Computed properties of InSc3O6 (R-3)

This crystal was derived from InGa3O6 (R3; itself made from Ga2O3 by substitution) by rearranging the Ga and In atoms into a pattern of space group R-3, then replacing Ga by Sc.

Method
The DFT code relaxed the cell in PBE, with the DFT code's soft PAW datasets, plane waves to 420 eV, Gaussian smearing of 0.02 eV. That geometry also served for the hybrid HSE06. A copy was also relaxed with the machine-learned potential MACE-MPA-0.

Computing times, on virtual CPUs of a shared Intel Xeon (Granite Rapids) server
Method | k-points | One run
PBE | 5×5×5 | 94 s on 1 CPU
r2SCAN+D3(BJ)-ATM | 5×5×5 | 76 s on 1 CPU
HSE06 | 3×3×3 | 3.7 min on 2 CPUs
MACE-MPA-0 | n/a | under 1 s on 1 CPU
One run is the wall time to compute the 20-atom cell from scratch, at fixed geometry with those k-points, plus any analysis of its bands, orbitals and charges, which differs between methods.

Structure
data_InSc3O6
_symmetry_space_group_name_H-M 'R-3'
_symmetry_Int_Tables_number 148
_cell_length_a 5.408
_cell_length_b 5.408
_cell_length_c 28.979
_cell_angle_alpha 90
_cell_angle_beta 90
_cell_angle_gamma 120
loop_
_atom_site_label
_atom_site_fract_x
_atom_site_fract_y
_atom_site_fract_z
O1 0.0448 0.3664 0.292
O2 0.0012 0.3059 0.126
Sc1 0 0 0.1774
Sc2 0 0 0.3225
Sc3 0 0 0.4285
In1 0 0 0.0712

Sc has 6 O at 2.07 to 2.23 Å; In has 6 O at 2.14 to 2.29 Å.

Properties
Property | PBE | HSE06 | MACE-MPA-0
Band gap (eV) | 3.83 | 5.41 | n/a
Formation energy (eV/atom) | −2.998 | n/a | −3.174
Volume per atom (Å³) | 12.24 | n/a | 12.32
Bulk modulus (GPa) | 168 | n/a | 164
Harmonic-mean electron mass (m_e) | 0.545 | n/a | n/a
Shear modulus (GPa) | 73 | n/a | 76

In PBE the gap is indirect; the valence edge is mainly O p.

Stability
At 0 K, PBE finds no imaginary vibration at the zone centre.